Relaxed structures: CaLaPdCu

In CaLaPdCu, every Pd atom was replaced by Ni, Pt or Au. Each began in the structure of CaLaPdCu, and the atoms and the lattice relaxed within its symmetry.

CaLaPdCu (Amm2), relaxed in r2SCAN+rVV10:
{"group": "Amm2", "cell": {"a": 4.376, "b": 4.032, "c": 10.933}, "sites": [["Ca", "2a", 0, 0, 0.0001], ["Cu", "2b", 0.5, 0, 0.5685], ["La", "2b", 0.5, 0, 0.2768], ["Pd", "2a", 0, 0, 0.7127]]}

CaLaPdCu (Amm2), relaxed in HSE12s:
{"group": "Amm2", "cell": {"a": 4.445, "b": 4.048, "c": 11.303}, "sites": [["Ca", "2a", 0, 0, 0.0004], ["Cu", "2b", 0.5, 0, 0.5683], ["La", "2b", 0.5, 0, 0.2747], ["Pd", "2a", 0, 0, 0.7148]]}

CaLaPdCu (Amm2), relaxed in HSE06:
{"group": "Amm2", "cell": {"a": 4.433, "b": 4.044, "c": 11.223}, "sites": [["Ca", "2a", 0, 0, 0.0002], ["Cu", "2b", 0.5, 0, 0.5686], ["La", "2b", 0.5, 0, 0.2746], ["Pd", "2a", 0, 0, 0.7147]]}

CaLaNiCu (Amm2), relaxed in r2SCAN+rVV10:
{"group": "Amm2", "cell": {"a": 4.117, "b": 3.991, "c": 11.103}, "sites": [["Ca", "2a", 0, 0, 0.9987], ["Cu", "2b", 0.5, 0, 0.5766], ["La", "2b", 0.5, 0, 0.2758], ["Ni", "2a", 0, 0, 0.707]]}

CaLaNiCu (Amm2), relaxed in HSE12s:
{"group": "Amm2", "cell": {"a": 4.197, "b": 3.97, "c": 11.55}, "sites": [["Ca", "2a", 0, 0, 0.9985], ["Cu", "2b", 0.5, 0, 0.5745], ["La", "2b", 0.5, 0, 0.2717], ["Ni", "2a", 0, 0, 0.7135]]}

CaLaNiCu (Amm2), relaxed in HSE06:
{"group": "Amm2", "cell": {"a": 4.186, "b": 3.977, "c": 11.438}, "sites": [["Ca", "2a", 0, 0, 0.9984], ["Cu", "2b", 0.5, 0, 0.5753], ["La", "2b", 0.5, 0, 0.2722], ["Ni", "2a", 0, 0, 0.7122]]}

CaLaPtCu (Amm2), relaxed in PBEsol:
{"group": "Amm2", "cell": {"a": 4.27, "b": 4.019, "c": 10.916}, "sites": [["Ca", "2a", 0, 0, 0.9983], ["Cu", "2b", 0.5, 0, 0.5691], ["La", "2b", 0.5, 0, 0.2758], ["Pt", "2a", 0, 0, 0.7149]]}

CaLaPtCu (Amm2), relaxed in r2SCAN+rVV10:
{"group": "Amm2", "cell": {"a": 4.295, "b": 4.061, "c": 10.952}, "sites": [["Ca", "2a", 0, 0, 0.9987], ["Cu", "2b", 0.5, 0, 0.569], ["La", "2b", 0.5, 0, 0.2767], ["Pt", "2a", 0, 0, 0.7138]]}

CaLaPtCu (Amm2), relaxed in HSE12s:
{"group": "Amm2", "cell": {"a": 4.345, "b": 4.067, "c": 11.314}, "sites": [["Ca", "2a", 0, 0, 0.9988], ["Cu", "2b", 0.5, 0, 0.5691], ["La", "2b", 0.5, 0, 0.2736], ["Pt", "2a", 0, 0, 0.7166]]}

CaLaPtCu (Amm2), relaxed in HSE06:
{"group": "Amm2", "cell": {"a": 4.335, "b": 4.062, "c": 11.257}, "sites": [["Ca", "2a", 0, 0, 0.9985], ["Cu", "2b", 0.5, 0, 0.5695], ["La", "2b", 0.5, 0, 0.2737], ["Pt", "2a", 0, 0, 0.7164]]}

CaLaAuCu (Amm2), relaxed in PBEsol:
{"group": "Amm2", "cell": {"a": 4.603, "b": 3.998, "c": 10.675}, "sites": [["Au", "2a", 0, 0, 0.7107], ["Ca", "2a", 0, 0, 0.9994], ["Cu", "2b", 0.5, 0, 0.5694], ["La", "2b", 0.5, 0, 0.2786]]}

CaLaAuCu (Amm2), relaxed in r2SCAN+rVV10:
{"group": "Amm2", "cell": {"a": 4.646, "b": 4.041, "c": 10.67}, "sites": [["Au", "2a", 0, 0, 0.7105], ["Ca", "2a", 0, 0, 0.9999], ["Cu", "2b", 0.5, 0, 0.5691], ["La", "2b", 0.5, 0, 0.2786]]}

CaLaAuCu (Amm2), relaxed in HSE12s:
{"group": "Amm2", "cell": {"a": 4.739, "b": 4.04, "c": 11.055}, "sites": [["Au", "2a", 0, 0, 0.712], ["Ca", "2a", 0, 0, 0.0006], ["Cu", "2b", 0.5, 0, 0.5687], ["La", "2b", 0.5, 0, 0.2769]]}

CaLaAuCu (Amm2), relaxed in HSE06:
{"group": "Amm2", "cell": {"a": 4.736, "b": 4.023, "c": 10.967}, "sites": [["Au", "2a", 0, 0, 0.7121], ["Ca", "2a", 0, 0, 0.0004], ["Cu", "2b", 0.5, 0, 0.5689], ["La", "2b", 0.5, 0, 0.2767]]}

CaLaAuCu (Amm2), held on the lattice of CaLaPdCu, relaxed in r2SCAN:
{"group": "Amm2", "cell": {"a": 4.395, "b": 4.057, "c": 11.007}, "sites": [["Au", "2a", 0, 0, 0.7107], ["Ca", "2a", 0, 0, 0.9999], ["Cu", "2b", 0.5, 0, 0.5668], ["La", "2b", 0.5, 0, 0.2806]]}

CaLaAuCu (Amm2), held on the lattice of CaLaPdCu, relaxed in PBEsol:
{"group": "Amm2", "cell": {"a": 4.343, "b": 3.985, "c": 10.894}, "sites": [["Au", "2a", 0, 0, 0.7109], ["Ca", "2a", 0, 0, 0.9992], ["Cu", "2b", 0.5, 0, 0.5666], ["La", "2b", 0.5, 0, 0.2814]]}

CaLaAuCu (Amm2), held on the lattice of CaLaPdCu, relaxed in r2SCAN+rVV10:
{"group": "Amm2", "cell": {"a": 4.376, "b": 4.031, "c": 10.932}, "sites": [["Au", "2a", 0, 0, 0.7107], ["Ca", "2a", 0, 0, 0.9997], ["Cu", "2b", 0.5, 0, 0.5664], ["La", "2b", 0.5, 0, 0.2813]]}

CaLaAuCu (Amm2), held on the lattice of CaLaPdCu, relaxed in HSE12s:
{"group": "Amm2", "cell": {"a": 4.444, "b": 4.049, "c": 11.302}, "sites": [["Au", "2a", 0, 0, 0.711], ["Ca", "2a", 0, 0, 0], ["Cu", "2b", 0.5, 0, 0.5669], ["La", "2b", 0.5, 0, 0.2802]]}

CaLaAuCu (Amm2), held on the lattice of CaLaPdCu, relaxed in HSE06:
{"group": "Amm2", "cell": {"a": 4.433, "b": 4.045, "c": 11.222}, "sites": [["Au", "2a", 0, 0, 0.7116], ["Ca", "2a", 0, 0, 0.9998], ["Cu", "2b", 0.5, 0, 0.5669], ["La", "2b", 0.5, 0, 0.2798]]}
